Crystal record: Ag2CuSn (P21/m)

The starting structure is that of Ag3Sn (Pmmn), with 1/3 of the Ag replaced by Cu in one ordered arrangement.

VASP relaxed the cell in LDA, with PBE PAW potentials (Cu, Ag, Sn_d), a 500 eV cutoff, Gaussian smearing of 0.1 eV. A copy was also relaxed with the machine-learned potential PET-OMAD-S.

Computing times, on virtual CPUs of a shared server
Method | k-points | One run
LDA (VASP) | 8×9×7 | 4.1 min on 4 CPUs
LAK (VASP) | 8×9×7 | 9.3 min on 8 CPUs
PET-OMAD-S | n/a | under 1 s on 1 CPU
One run is the wall time to compute the 8-atom cell from scratch, at fixed geometry with those k-points, plus any analysis of its bands, orbitals and charges, which differs between methods.

The density of states is a broadened average over interpolated bands, and can be 20% or more from the value at the Fermi level itself.

Property | LDA | PET-OMAD-S
Formation energy (eV/atom) | 0.007 | 0.000
Volume per atom (Å³) | 16.24 | 16.73
Bulk modulus (GPa) | n/a | 100
Density of states at E_F (states/eV per atom) | 0.24 | n/a

It has no band gap in LDA.

At 0 K, PET-OMAD-S finds no imaginary vibration in a supercell of 64 atoms.

The crystal is monoclinic (P21/m). Its primitive cell in POSCAR format:
Ag2CuSn
1.0
0 -0.0381 4.8382
4.4875 0 0
0 5.9827 -0.0013
Cu Ag Sn
2 4 2
Direct
0.1544 0.75 0.5003
0.8456 0.25 0.4997
0.3143 0.25 0.7393
0.6857 0.75 0.2607
0.1809 0.75 0.0014
0.8191 0.25 0.9986
0.6826 0.75 0.7295
0.3174 0.25 0.2705